Relaxed structures from a DFT study of interstitial Al in Te (P3121)

They can include metastable forms and reference structures, such as a clean host or a free molecule. Learned potentials proposed many of the starting structures, and made any amorphous part.

A periodic cell (AlTe54, charge -2, atomic moments summing to 0.6 μB), relaxed in r2SCAN+rVV10:
55
Lattice="-13.4167 0 0 -6.7084 -11.6192 0 -6.7084 3.8731 11.8911" pbc="T T T"
Te -7.425 -5.016 0.006
Te -11.669 -4.798 0.015
Te -9.44 -0.978 0.026
Te -13.98 -8.814 0.053
Te -14.006 -1.268 0.131
Al -13.044 -3.181 1.616
Te -16.932 -7.837 1.925
Te -12.228 0.262 1.94
Te -7.798 -7.673 1.955
Te -5.593 -3.788 2.028
Te -3.258 0.03 2.049
Te -12.098 -7.67 2.054
Te -9.562 -3.743 2.056
Te -7.619 0.168 2.062
Te -15.153 -4.455 2.282
Te -11.62 -2.739 3.837
Te -18.603 -6.788 3.911
Te -13.949 -6.835 4.044
Te -9.525 -6.769 3.967
Te -7.408 -2.826 3.974
Te -4.996 1.011 4.009
Te -14.077 1.078 3.952
Te -9.393 1.18 4.008
Te -16.726 -2.744 4.122
Te -16.642 -5.202 5.926
Te -14.281 -1.321 5.875
Te -5.219 -1.28 5.914
Te -23.015 -9.082 6.037
Te -18.68 -9.113 6.006
Te -20.872 -5.196 6.041
Te -11.798 -5.05 6.014
Te -9.468 -0.957 6.044
Te -13.913 -8.898 6.065
Te -14.548 -3.65 7.766
Te -16.652 -7.593 7.931
Te -18.916 -3.845 7.949
Te -9.953 -3.813 7.893
Te -21.048 -7.647 7.978
Te -12.143 -7.531 7.986
Te -16.402 0.108 7.96
Te -12.027 0.246 7.97
Te -7.595 0.03 8.113
Te -16.258 -2.685 9.734
Te -11.835 -2.674 9.72
Te -14.028 -6.386 9.783
Te -18.288 1.202 9.82
Te -22.859 -6.611 9.902
Te -18.395 -6.621 9.887
Te -20.718 -2.86 9.896
Te -13.862 1.208 9.85
Te -9.326 1.067 10.076
Te -12.135 -5.179 11.744
Te -10.01 -1.519 11.749
Te -16.356 -5.052 11.873
Te -11.851 2.686 11.89

A periodic cell (AlTe117, atomic moments summing to 0.6 μB), relaxed in r2SCAN+rVV10:
118
Lattice="11.1806 11.6192 5.9455 -11.1806 11.6192 -5.9455 -6.7084 11.6192 11.8911" pbc="T T T"
Te -10.018 11.616 -3.952
Te -5.241 11.704 -2.615
Te -5.062 16.473 -1.958
Te -9.591 16.563 -2
Te -5.069 8.607 -1.837
Te -7.718 12.712 -1.713
Te -0.593 6.681 0.005
Te -5.019 14.44 0.041
Te -9.728 14.517 0.04
Te -11.783 18.325 0.019
Te -7.297 18.295 -0.015
Te -2.842 18.303 -0.007
Te -0.618 22.197 0
Te -5.042 6.476 0.087
Te -2.646 10.649 0.059
Te -0.403 14.454 0.083
Te -7.511 10.532 0.157
Te 3.391 3.821 2.012
Te -1.04 3.878 1.981
Te -3.281 7.725 1.982
Te 1.224 7.717 1.979
Te -5.627 11.575 2.017
Te 3.484 11.607 2.007
Te -12.28 15.505 2.021
Te -7.825 15.465 1.985
Te -3.24 15.467 2
Te -14.516 19.346 2.008
Te -9.992 19.336 1.996
Te -5.492 19.31 1.958
Te -1.032 19.36 1.957
Te 3.452 19.382 2.001
Te -3.281 23.217 1.962
Te -0.923 11.628 2.061
Te 1.324 15.574 2.103
Te 3.905 8.743 3.938
Te -7.263 20.339 3.94
Te -2.832 20.428 3.912
Te 1.623 20.396 3.944
Te -0.653 24.288 3.936
Te -2.834 4.925 3.956
Te -5.082 8.744 3.958
Te -0.554 8.771 3.963
Te -7.373 12.628 4.006
Te -2.822 12.632 3.958
Te 6.128 12.635 3.97
Te 1.692 12.667 3.975
Te -9.571 16.535 3.973
Te -5.061 16.482 3.961
Te 3.978 16.537 4.045
Te -0.587 16.556 3.963
Te -11.787 20.423 3.955
Te -5.061 24.263 3.969
Te -13.893 22.326 5.802
Te -2.845 10.528 5.916
Te 1.659 10.547 5.934
Te 6.108 10.545 5.944
Te -0.601 14.446 5.911
Te 1.623 18.314 5.929
Te -2.848 18.377 5.912
Te -5.018 22.176 5.949
Te -2.839 26.081 5.941
Te -5.058 14.416 5.952
Te 3.914 14.396 5.994
Te 8.368 14.421 5.96
Te -9.556 14.452 5.962
Te -7.31 18.305 5.958
Te -11.786 18.361 5.966
Te -0.639 22.188 5.957
Te -9.462 22.381 6
Te -7.259 26.073 5.982
Al -11.798 23.523 6.741
Te -1.046 11.607 7.842
Te -5.537 11.575 7.917
Te 3.418 11.609 7.913
Te -7.734 15.476 7.925
Te -3.249 15.536 7.895
Te 1.167 15.523 7.885
Te -5.511 19.332 7.927
Te 3.42 19.303 7.93
Te -1.061 19.497 7.858
Te -3.195 23.227 7.909
Te -5.471 27.106 7.948
Te 5.682 15.377 8.003
Te -10.029 19.367 7.985
Te 1.125 23.247 7.972
Te -9.984 27.058 7.968
Te -7.442 23.318 8.052
Te -0.637 16.773 9.633
Te -2.83 12.732 9.756
Te 1.656 12.787 9.823
Te -7.313 12.646 9.89
Te -9.51 16.508 9.924
Te -5.067 16.517 9.892
Te 3.874 16.505 9.923
Te -7.255 20.388 9.923
Te 1.624 20.385 9.89
Te -2.853 20.456 9.895
Te -4.948 24.274 9.909
Te -0.657 24.294 9.941
Te -7.272 28.118 9.935
Te -5.173 31.968 9.9
Te -2.876 28.17 9.965
Te -8.999 24.439 10.079
Te -2.812 18.326 11.843
Te 1.59 18.264 11.847
Te -5.065 14.436 11.878
Te 6.108 18.29 11.894
Te 3.833 22.147 11.914
Te -5.006 22.176 11.923
Te -0.602 22.18 11.906
Te -5.065 29.958 11.926
Te -0.61 14.431 11.956
Te -2.822 26.105 11.962
Te -1.024 19.314 13.837
Te 3.389 19.278 13.85
Te 1.192 23.208 13.877
Te -0.995 27.115 13.935
Te 1.61 20.355 15.825

A periodic cell (AlTe54, atomic moments summing to 0.6 μB), relaxed in r2SCAN+rVV10:
55
Lattice="-13.4167 0 0 -6.7084 -11.6192 0 -6.7084 3.8731 11.8911" pbc="T T T"
Te -14.006 -1.12 0.025
Te -5.052 -1.114 0.022
Te -9.548 -8.901 0.094
Te -7.332 -4.904 0.123
Te -9.628 -1.3 0.055
Te -13.961 -9.045 0.173
Te -11.693 -5.033 0.205
Te -16.787 -7.663 1.89
Te -7.74 -0.067 1.904
Te -12.131 -7.844 2.02
Te -7.714 -7.811 2.032
Te -14.485 -3.862 1.977
Te -5.477 -3.761 2.023
Te -12.179 -0.056 1.952
Te -3.215 -0.007 2.01
Te -9.965 -3.974 2.126
Te -9.471 1.13 3.829
Te -13.983 -6.777 3.914
Te -18.458 -6.714 3.901
Te -11.88 -2.913 3.934
Te -16.244 -2.749 3.932
Te -7.268 -2.624 3.875
Te -13.96 1.054 3.901
Te -9.436 -6.741 4.006
Te -4.975 1.057 3.956
Te -12.146 -5.218 5.785
Te -9.651 -0.953 5.837
Te -18.471 -8.899 5.931
Te -14.084 -8.978 5.98
Te -22.939 -8.941 5.986
Te -16.298 -4.937 5.965
Te -18.422 -1.068 5.996
Te -14.034 -1.065 5.964
Te -20.556 -4.9 6.165
Te -10.722 -3.34 7.675
Te -21.056 -7.927 7.936
Te -12.298 -7.75 7.907
Te -16.705 -7.747 7.913
Te -7.815 0.045 7.888
Te -18.586 -3.771 7.979
Te -14.573 -3.82 7.963
Te -16.647 0.067 7.991
Te -12.346 0.129 7.991
Al -21.934 -4.458 8.367
Te -22.741 -6.527 9.714
Te -18.405 -6.71 9.905
Te -14.022 -6.703 9.871
Te -20.512 -2.82 9.894
Te -9.533 1.096 9.858
Te -14.156 1.258 9.935
Te -16.27 -2.771 9.969
Te -18.369 1.101 9.966
Te -12.168 -2.522 10.104
Te -11.869 -4.889 11.803
Te -9.574 -1.047 11.879

A periodic cell (AlTe54, atomic moments summing to 0.6 μB), relaxed in r2SCAN+rVV10:
55
Lattice="-13.4167 0 0 -6.7084 -11.6192 0 -6.7084 3.8731 11.8911" pbc="T T T"
Te -18.551 -9.022 0.03
Te -13.985 -8.847 0.012
Te -9.477 -8.827 0.031
Te -11.733 -5.018 0.005
Te -14.128 -1.234 0.021
Te -5.043 -1.031 0.091
Te -16.716 -7.479 1.835
Te -9.934 -3.965 1.939
Te -14.545 -3.833 1.906
Te -5.413 -3.691 1.927
Te -12.166 -7.759 1.97
Te -7.682 -7.713 1.996
Te -12.251 -0.068 1.977
Te -7.729 0.075 2.002
Te -3.184 0.071 2.009
Te -18.426 -6.379 3.728
Te -16.22 -10.157 3.757
Te -9.447 -6.712 3.949
Te -13.929 -6.638 3.893
Te -11.857 -3.066 3.876
Te -16.212 -2.735 3.911
Te -7.214 -2.718 3.873
Te -13.903 1.006 3.974
Te -4.951 1.103 3.957
Te -9.966 -1.952 5.614
Te -14.144 -8.849 5.852
Te -20.579 -4.887 5.93
Te -16.265 -4.943 5.914
Te -14.057 -1.205 5.949
Te -22.868 -8.842 5.984
Te -18.373 -8.696 5.982
Te -11.911 -5.386 6.044
Te -18.414 -1.015 5.978
Al -10.331 0.555 6.237
Te -8.161 0.165 7.768
Te -14.459 -3.876 7.91
Te -18.852 -3.803 7.935
Te -16.61 0.035 7.949
Te -12.289 -7.88 7.954
Te -21.111 -7.743 7.968
Te -16.6 -7.557 7.977
Te -10.049 -4.24 8.018
Te -12.312 -0.212 8.04
Te -22.937 -6.661 9.859
Te -13.967 -6.721 9.917
Te -18.391 -6.58 9.898
Te -11.749 -3.01 9.925
Te -20.618 -2.798 9.855
Te -16.155 -2.765 9.889
Te -18.397 1.061 9.859
Te -14.07 1.211 10.005
Te -9.635 1.165 9.957
Te -9.696 -1.202 11.811
Te -14.005 -1.034 11.888
Te -16.184 2.705 11.89

A periodic cell (AlTe54, charge +2, atomic moments summing to 0.6 μB), relaxed in r2SCAN+rVV10:
55
Lattice="-13.4167 0 0 -6.7084 -11.6192 0 -6.7084 3.8731 11.8911" pbc="T T T"
Te -17.166 -7.556 1.801
Te -11.816 -7.656 1.906
Te -3.266 0.013 1.948
Te -7.789 -7.721 1.97
Te -5.545 -3.858 1.983
Te -14.454 -3.822 1.979
Te -9.966 -3.812 1.99
Te -7.886 -0.062 2.036
Te -12.297 0.024 1.955
Al -14.977 -8.904 2.362
Te -13.873 -6.979 3.866
Te -9.527 -6.67 3.938
Te -16.231 -2.776 3.902
Te -4.991 1.037 3.927
Te -14.053 1.056 3.918
Te -7.265 -2.866 3.963
Te -11.748 -2.817 3.954
Te -18.713 -6.634 4.074
Te -9.669 0.91 4.094
Te -18.601 -8.862 5.931
Te -16.26 -4.905 5.903
Te -18.472 -1.074 5.936
Te -14.058 -1.08 5.936
Te -22.997 -8.849 5.963
Te -20.691 -4.987 5.993
Te -11.733 -4.915 5.966
Te -13.921 -9.012 6.108
Te -9.551 -1.24 6.117
Te -16.734 -7.761 7.851
Te -21.187 -7.735 7.94
Te -12.113 -7.745 7.911
Te -18.835 -3.804 7.91
Te -14.492 -3.842 7.878
Te -16.66 0.037 7.911
Te -12.278 0.009 7.931
Te -9.983 -3.829 7.987
Te -7.675 -0.003 7.999
Te -18.424 -6.75 9.825
Te -14.006 -6.734 9.817
Te -16.248 -2.758 9.828
Te -20.65 -2.65 9.776
Te -22.915 -6.71 9.923
Te -11.865 -2.824 9.869
Te -18.441 1.082 9.873
Te -14.023 1.062 9.877
Te -9.529 1.121 9.877
Te -12.073 -5.091 11.695
Te -16.249 -4.908 11.839
Te -20.461 -4.833 11.889
Te -14.047 -1.068 11.882
Te -18.446 -1.05 11.887
Te -9.528 -0.938 11.852
Te -16.378 2.714 11.865
Te -11.803 2.804 11.88
Te -7.336 2.776 11.881

A periodic cell (AlTe54, charge +2, atomic moments summing to 0.6 μB), relaxed in r2SCAN+rVV10:
55
Lattice="-13.4167 0 0 -6.7084 -11.6192 0 -6.7084 3.8731 11.8911" pbc="T T T"
Te -9.65 -8.983 0.05
Te -14.066 -8.841 0.033
Te -5.121 -8.839 0.024
Te -2.875 -4.916 0.007
Te -5.087 -1.112 0.041
Te -0.647 -1.08 0.022
Te -7.142 -4.907 0.163
Te -10.476 -3.587 1.856
Te -7.825 -7.957 2.026
Te -16.732 -7.743 1.99
Te -12.312 -7.724 1.993
Te -14.523 -3.854 2.012
Te -5.154 -3.816 1.996
Te -12.28 0.019 2.019
Te -7.781 0.048 2.02
Te -3.29 0 2.03
Al -8.343 -4.976 2.555
Te -9.551 1.107 3.939
Te -9.589 -6.892 4.043
Te -18.456 -6.726 3.97
Te -14.064 -6.688 3.955
Te -7.154 -3.059 3.995
Te -16.253 -2.795 3.983
Te -14.025 1.019 3.988
Te -5.048 1.028 4.006
Te -12.037 -2.711 4.106
Te -11.873 -4.951 5.943
Te -9.571 -1.019 5.944
Te -18.507 -8.847 5.98
Te -14.072 -8.823 5.969
Te -16.296 -4.98 6.013
Te -14.013 -1.096 6.045
Te -18.43 -1.027 6.028
Te -22.949 -9.032 6.195
Te -20.625 -5.118 6.18
Te -16.699 -7.744 7.947
Te -10.071 -3.847 7.898
Te -7.801 0.035 7.927
Te -21.101 -7.775 8.037
Te -12.284 -7.745 7.951
Te -18.804 -3.879 7.993
Te -14.487 -3.89 7.979
Te -12.161 0.048 7.963
Te -16.648 0.066 8.056
Te -18.467 -6.72 9.921
Te -14.036 -6.702 9.898
Te -22.955 -6.631 9.888
Te -11.769 -2.856 9.878
Te -20.698 -2.847 9.885
Te -18.578 1.073 9.914
Te -13.964 1.142 9.866
Te -9.565 1.106 9.877
Te -16.2 -2.895 9.978
Te -18.762 -1.185 11.748
Te -16.269 2.941 11.883

A periodic cell (AlTe54, charge +2, atomic moments summing to 0.6 μB), relaxed in r2SCAN+rVV10:
55
Lattice="-13.4167 0 0 -6.7084 -11.6192 0 -6.7084 3.8731 11.8911" pbc="T T T"
Te -7.321 -4.94 0.038
Te -11.746 -4.833 0.018
Te -9.777 -1.311 0.024
Te -5.06 -1.084 0.031
Te -9.416 -8.755 0.062
Al -15.314 -9.624 0.375
Te -16.8 -7.975 1.753
Te -5.516 -3.894 2.04
Te -14.498 -3.848 1.981
Te -9.974 -3.78 2.017
Te -12.377 0.003 1.971
Te -7.946 -0.044 2.002
Te -3.26 0.017 2.001
Te -7.651 -7.679 2.058
Te -11.879 -7.465 2.203
Te -13.96 -6.638 3.905
Te -16.256 -2.834 3.946
Te -11.813 -2.758 3.949
Te -14.088 1.06 3.949
Te -9.468 -6.655 4.048
Te -7.262 -2.871 4.013
Te -9.701 1.062 4.002
Te -4.984 1.104 3.954
Te -18.645 -6.571 4.14
Te -18.641 -8.779 5.945
Te -14.018 -8.792 5.865
Te -16.311 -4.979 5.946
Te -9.668 -1.081 5.93
Te -5.043 -0.991 5.944
Te -11.838 -4.896 5.963
Te -14.084 -1.084 5.962
Te -22.901 -8.798 6.06
Te -20.728 -4.895 6.057
Te -16.675 -7.864 7.851
Te -12.345 -7.721 7.869
Te -14.497 -3.86 7.91
Te -10.082 -3.85 7.942
Te -18.832 -3.728 7.904
Te -12.284 -0.007 7.934
Te -7.825 0.024 7.911
Te -16.642 0.065 7.933
Te -21.032 -7.737 7.969
Te -20.653 -2.489 9.711
Te -18.333 -6.814 9.841
Te -14.124 -6.722 9.825
Te -16.208 -2.807 9.89
Te -11.864 -2.802 9.871
Te -13.996 1.034 9.915
Te -9.583 1.036 9.918
Te -18.46 1.114 9.877
Te -23.03 -6.803 10
Te -19.834 -4.552 11.651
Te -12.074 -4.983 11.801
Te -9.572 -1.068 11.886
Te -7.406 2.774 11.875

A periodic cell (AlTe54, charge +3), relaxed in HSE06:
55
Lattice="-13.4167 0 0 -6.7084 -11.6192 0 -6.7084 3.8731 11.8911" pbc="T T T"
Te -9.582 -8.81 0.037
Te -11.779 -4.894 0.029
Te -18.278 -8.682 0.118
Te -7.285 -4.999 0.054
Te -5.03 -1.093 0.056
Al -15.811 -9.741 0.207
Te -8.14 0.046 1.913
Te -7.87 -7.796 2.011
Te -5.512 -3.941 2.011
Te -14.502 -3.806 2.002
Te -10.049 -3.839 2.01
Te -12.354 -0.054 2.001
Te -3.282 -0.009 2.01
Te -16.646 -7.545 2.195
Te -12.123 -7.543 2.176
Te -9.555 -6.79 3.99
Te -14.004 -6.584 3.999
Te -7.219 -2.954 3.965
Te -16.231 -2.828 3.962
Te -11.787 -2.813 3.963
Te -14.02 0.974 3.974
Te -9.728 1.03 4.03
Te -4.992 1.02 3.955
Te -18.524 -6.698 4.076
Te -14.094 -8.744 5.901
Te -9.621 -1.066 5.922
Te -22.909 -8.884 5.991
Te -18.518 -8.814 6.025
Te -20.657 -4.921 5.984
Te -16.243 -4.882 5.996
Te -11.773 -4.893 5.963
Te -14.042 -1.098 5.976
Te -18.434 -0.999 5.952
Te -21.063 -7.883 7.904
Te -12.395 -7.753 7.877
Te -10.016 -3.856 7.9
Te -18.921 -3.768 7.915
Te -16.663 -0.009 7.933
Te -7.841 0.054 7.885
Te -16.701 -7.784 7.956
Te -14.511 -3.862 7.967
Te -12.26 -0.09 7.971
Te -20.693 -2.499 9.679
Te -23.059 -7.1 9.772
Te -11.67 -2.771 9.829
Te -18.407 -6.842 9.924
Te -14.002 -6.727 9.908
Te -16.23 -2.866 9.916
Te -18.456 0.998 9.874
Te -9.546 1.063 9.896
Te -13.956 0.901 9.951
Te -20.323 -4.529 11.735
Te -16.567 2.452 11.822
Te -9.501 -0.969 11.887
Te -7.358 2.807 11.889

A periodic cell (AlTe54, charge +2, net moment 1 μB), relaxed in HSE06:
55
Lattice="-13.4167 0 0 -6.7084 -11.6192 0 -6.7084 3.8731 11.8911" pbc="T T T"
Te -18.546 -8.876 0.01
Te -13.938 -8.739 0.035
Te -9.529 -8.732 0.018
Te -5.07 -0.961 0.009
Te -7.541 -0.182 1.87
Te -12.428 -0.067 1.918
Te -12.162 -7.684 1.98
Te -7.822 -7.711 2.012
Te -10.021 -3.905 2.011
Te -5.516 -3.911 1.959
Te -14.444 -3.748 1.951
Te -3.296 0.052 1.995
Te -16.795 -7.599 2.071
Te -9.702 0.115 3.739
Te -13.859 -6.521 3.868
Te -18.567 -6.378 3.939
Te -16.196 -2.77 3.91
Te -13.999 1.022 3.944
Te -9.51 -6.711 3.983
Te -11.766 -3.005 3.996
Te -7.208 -2.92 3.96
Te -5.02 1.023 3.955
Al -16.294 -9.003 4.346
Te -14.117 -8.643 5.713
Te -18.395 -8.536 5.934
Te -16.191 -4.781 5.939
Te -14.039 -1.056 5.936
Te -22.968 -8.779 5.99
Te -11.779 -5.044 6.024
Te -20.65 -4.932 5.977
Te -18.45 -1.023 5.967
Te -9.509 -1.482 6.189
Te -14.472 -3.781 7.939
Te -16.717 0.035 7.938
Te -12.287 -0.041 7.891
Te -7.794 -0.022 7.901
Te -21.204 -7.778 7.955
Te -16.64 -7.573 7.995
Te -10.004 -3.949 8.03
Te -18.89 -3.846 7.953
Te -12.099 -7.617 8.125
Te -9.545 1.007 9.812
Te -18.434 -6.621 9.891
Te -13.909 -6.607 9.926
Te -20.628 -2.859 9.906
Te -16.212 -2.791 9.891
Te -13.959 0.979 9.866
Te -18.429 1.068 9.888
Te -22.822 -6.792 9.964
Te -11.756 -2.916 9.96
Te -7.428 2.869 11.815
Te -14.019 -1.078 11.872
Te -18.446 -1 11.887
Te -9.465 -0.919 11.852
Te -16.118 2.713 11.882

A periodic cell (AlTe54, charge +1), relaxed in HSE06:
55
Lattice="-13.4167 0 0 -6.7084 -11.6192 0 -6.7084 3.8731 11.8911" pbc="T T T"
Te -18.439 -8.844 0.004
Te -7.48 -5.264 0
Te -16.226 -4.939 0.018
Te -14.008 -0.938 0.069
Te -4.679 -1.645 1.383
Te -7.947 -7.732 1.89
Te -12.344 -7.61 1.916
Te -10.078 -3.853 1.919
Te -7.792 0.02 1.918
Te -16.709 -7.778 1.978
Te -5.766 -4.424 2.035
Te -14.52 -3.88 1.981
Te -12.15 0.018 1.994
Te -3.216 0.656 2.054
Te -11.886 -10.135 3.839
Te -14.03 -6.585 3.92
Te -9.585 -6.621 3.886
Te -7.329 -3.017 3.896
Te -11.733 -2.819 3.912
Te -9.466 1.087 3.853
Te -18.477 -6.965 3.99
Te -16.267 -3.037 3.965
Te -13.716 1.016 4.041
Te -9.403 -1.047 5.791
Te -9.577 -8.656 5.901
Te -14.012 -8.637 5.912
Te -11.739 -4.87 5.934
Te -5.196 -0.716 5.894
Te -18.342 -8.99 5.989
Te -16.191 -5.02 5.994
Te -20.745 -4.947 5.962
Te -13.948 -1.098 5.963
Te -7.508 -0.061 7.589
Te -16.578 -7.789 7.869
Te -21.209 -7.717 7.869
Te -12.245 -7.657 7.922
Te -14.464 -3.858 7.912
Te -9.966 -3.863 7.893
Te -18.971 -3.807 7.856
Te -12.11 -0.177 7.879
Te -16.861 0.175 7.89
Te -18.408 -6.947 9.795
Te -22.899 -6.692 9.833
Te -20.671 -2.805 9.8
Te -16.288 -2.79 9.752
Te -13.939 -6.686 9.909
Te -11.683 -2.935 9.88
Te -13.793 0.85 9.88
Te -9.398 0.964 9.898
Te -18.534 1.123 9.868
Al -11.601 2.238 10.694
Te -16.437 -4.86 11.779
Te -20.734 -4.838 11.815
Te -18.544 -0.991 11.838
Te -16.205 2.857 11.828

A periodic cell (AlTe54, net moment 1 μB), relaxed in HSE06:
55
Lattice="-13.4167 0 0 -6.7084 -11.6192 0 -6.7084 3.8731 11.8911" pbc="T T T"
Te -13.943 -8.823 0.043
Te -5.066 -8.748 0
Te -11.648 -4.95 0.016
Te -9.399 -1.208 0.031
Te -5.31 -3.891 1.659
Te -7.731 -7.703 1.921
Te -16.724 -7.574 1.883
Te -9.822 -3.979 1.948
Te -14.503 -3.671 1.86
Te -7.66 -0.001 1.93
Te -12.229 0.081 1.909
Te -3.317 0.076 1.948
Te -12.204 -7.703 1.965
Te -14.024 -6.59 3.788
Te -18.454 -6.535 3.793
Te -16.247 -2.746 3.825
Te -9.445 -6.772 3.916
Te -11.559 -2.954 3.928
Te -9.483 0.886 3.857
Te -4.996 1.047 3.944
Te -13.938 1.094 3.861
Te -7.28 -2.801 3.995
Al -9.418 -1.528 4.831
Te -14.196 -8.678 5.798
Te -18.493 -8.6 5.831
Te -16.277 -4.831 5.83
Te -22.896 -8.819 5.93
Te -11.942 -5.193 5.924
Te -13.952 -0.97 5.86
Te -7.311 -4.857 5.964
Te -5.067 -0.967 5.979
Te -9.163 -1.571 7.4
Te -12.412 -7.69 7.808
Te -16.817 -7.556 7.842
Te -14.549 -3.819 7.83
Te -21.17 -7.754 7.905
Te -18.976 -3.861 7.908
Te -16.628 0.022 7.912
Te -12.263 0.06 7.861
Te -7.636 0.712 7.932
Te -10.259 -4.352 7.991
Te -14.033 -6.577 9.812
Te -11.832 -2.935 9.847
Te -16.212 -2.812 9.826
Te -13.937 1.12 9.79
Te -9.543 1.456 9.81
Te -22.935 -6.929 9.917
Te -18.491 -6.609 9.858
Te -20.669 -2.956 9.909
Te -18.173 1.02 9.975
Te -9.393 -0.722 11.687
Te -16.209 -4.86 11.848
Te -13.871 -0.995 11.756
Te -7.299 2.992 11.826
Te -11.791 2.9 11.863

A periodic cell (AlTe54, charge -1), relaxed in HSE06:
55
Lattice="-13.4167 0 0 -6.7084 -11.6192 0 -6.7084 3.8731 11.8911" pbc="T T T"
Te -9.472 -8.541 0.035
Te -11.993 -5.171 0.058
Al -11.89 -7.632 0.84
Te -16.656 -7.776 1.927
Te -10.192 -3.929 1.877
Te -7.925 -0.158 1.902
Te -12.252 0.022 1.925
Te -14.496 -3.875 1.981
Te -5.478 -3.842 1.976
Te -3.376 -0.042 1.988
Te -7.509 -7.589 2.133
Te -11.88 -7.74 3.372
Te -18.325 -6.728 3.91
Te -11.781 -2.855 3.87
Te -7.203 -2.91 3.945
Te -16.228 -2.8 3.92
Te -9.504 0.932 3.907
Te -13.939 1.032 3.906
Te -5.074 0.769 4.03
Te -14.343 -6.67 4.059
Te -8.989 -6.526 4.133
Te -11.89 -4.895 5.913
Te -13.982 -1.008 5.918
Te -9.526 -1.048 5.944
Te -22.885 -8.785 5.985
Te -18.464 -8.793 5.951
Te -14.204 -8.712 6.045
Te -20.491 -4.991 5.99
Te -16.292 -4.803 5.984
Te -18.478 -1.265 6.003
Te -12.385 -7.521 7.835
Te -16.761 -7.72 7.943
Te -10.083 -3.882 7.866
Te -14.492 -3.706 7.934
Te -7.725 0.032 7.94
Te -16.807 0.109 7.878
Te -12.229 0.058 7.893
Te -21.237 -7.769 7.982
Te -18.838 -3.917 8.064
Te -18.549 1.254 9.701
Te -23.096 -6.772 9.816
Te -14.046 -6.621 9.823
Te -11.726 -2.825 9.839
Te -18.512 -6.725 9.895
Te -20.746 -3.022 9.864
Te -16.188 -2.622 9.855
Te -13.966 1.036 9.855
Te -9.476 1.038 9.858
Te -16.509 2.689 11.718
Te -11.771 -4.901 11.844
Te -7.278 2.877 11.841
Te -20.674 -5.053 11.859
Te -13.929 -1.007 11.885
Te -9.515 -1.02 11.867
Te -11.792 2.799 11.873

A periodic cell (AlTe54, charge -2, net moment 1 μB), relaxed in HSE06:
55
Lattice="-13.4167 0 0 -6.7084 -11.6192 0 -6.7084 3.8731 11.8911" pbc="T T T"
Te -18.441 -9.167 0.02
Te -2.787 -4.758 0.022
Te -14.05 -8.827 0.154
Al -16.328 -8.784 1.493
Te -7.78 -7.776 1.94
Te -14.348 -3.689 1.946
Te -7.817 -0.299 1.926
Te -12.248 -0.138 1.933
Te -3.331 -0.022 1.909
Te -12.162 -7.754 2.049
Te -10.061 -3.947 1.972
Te -5.76 -3.774 2.034
Te -16.534 -6.498 2.622
Te -16.222 -10.424 3.53
Te -9.505 -6.768 3.904
Te -16.103 -2.779 3.899
Te -13.926 0.926 3.897
Te -5.046 0.953 3.883
Te -11.663 -2.946 4.014
Te -7.568 -2.719 3.985
Te -13.543 -6.691 4.125
Te -18.878 -6.478 4.075
Te -18.464 -8.657 5.832
Te -22.956 -8.867 5.923
Te -16.105 -4.825 5.91
Te -13.908 -1.064 5.949
Te -5.088 -1.104 5.891
Te -14.071 -9.031 6.012
Te -7.511 -4.881 6.013
Te -9.621 -1.233 6.01
Te -11.635 -5.164 6.087
Te -16.786 -7.65 7.843
Te -7.815 -0.035 7.796
Te -21.227 -7.855 7.888
Te -12.348 -7.917 7.93
Te -14.405 -3.877 7.926
Te -19.095 -3.816 7.891
Te -16.753 -0.051 7.867
Te -12.12 -0.082 7.9
Te -9.914 -4.031 8.074
Te -22.954 -6.817 9.841
Te -14.114 -6.849 9.791
Te -18.511 -6.728 9.824
Te -16.185 -2.882 9.833
Te -20.715 -2.623 9.752
Te -18.445 0.938 9.836
Te -13.928 0.965 9.806
Te -9.492 1.039 9.772
Te -11.648 -3.128 10.042
Te -16.208 -4.94 11.834
Te -16.283 2.624 11.848
Te -7.354 2.738 11.826
Te -11.751 2.799 11.809
Te -18.502 -1.167 11.87
Te -14.012 -1.028 11.872

A periodic cell (AlTe54, charge -3), relaxed in HSE06:
55
Lattice="-13.4167 0 0 -6.7084 -11.6192 0 -6.7084 3.8731 11.8911" pbc="T T T"
Te -18.413 -9.18 0.037
Te -16.171 -4.76 0.062
Te -14.137 -9.071 0.227
Al -16.364 -8.793 1.589
Te -7.895 -0.303 1.947
Te -12.228 -0.147 1.946
Te -3.346 0.031 1.884
Te -12.238 -7.748 1.989
Te -7.787 -7.7 1.954
Te -10.118 -4.013 1.956
Te -14.29 -3.68 1.958
Te -5.784 -3.687 1.98
Te -16.544 -6.468 2.62
Te -9.538 1.167 3.638
Te -5.062 1.001 3.839
Te -9.538 -6.721 3.907
Te -16.056 -2.752 3.886
Te -7.629 -2.605 3.883
Te -13.906 0.959 3.884
Te -11.632 -2.99 4.041
Te -13.539 -6.693 4.131
Te -18.913 -6.311 4.145
Te -18.451 -8.562 5.837
Te -5.207 -1.17 5.845
Te -23.012 -8.935 5.913
Te -16.02 -4.787 5.912
Te -13.855 -1.038 5.943
Te -7.598 -4.977 5.977
Te -14.038 -9.097 6.079
Te -11.63 -5.227 6.116
Te -9.568 -1.296 6.069
Te -16.724 -7.595 7.83
Te -19.113 -3.773 7.788
Te -16.814 -0.087 7.806
Te -7.742 -0.013 7.824
Te -21.291 -7.91 7.875
Te -12.277 -7.904 7.938
Te -14.33 -3.822 7.938
Te -12.09 -0.021 7.902
Te -9.846 -4.074 8.112
Te -14.06 -6.844 9.786
Te -18.463 -6.653 9.772
Te -16.164 -2.817 9.8
Te -20.675 -2.706 9.776
Te -18.424 0.916 9.827
Te -13.957 1.018 9.755
Te -9.438 1.044 9.782
Te -22.965 -6.866 9.866
Te -11.573 -3.114 10.077
Te -16.153 -4.879 11.816
Te -14.014 -0.988 11.845
Te -7.326 2.733 11.835
Te -11.761 2.877 11.775
Te -18.624 -1.364 11.859
Te -16.403 2.457 11.85
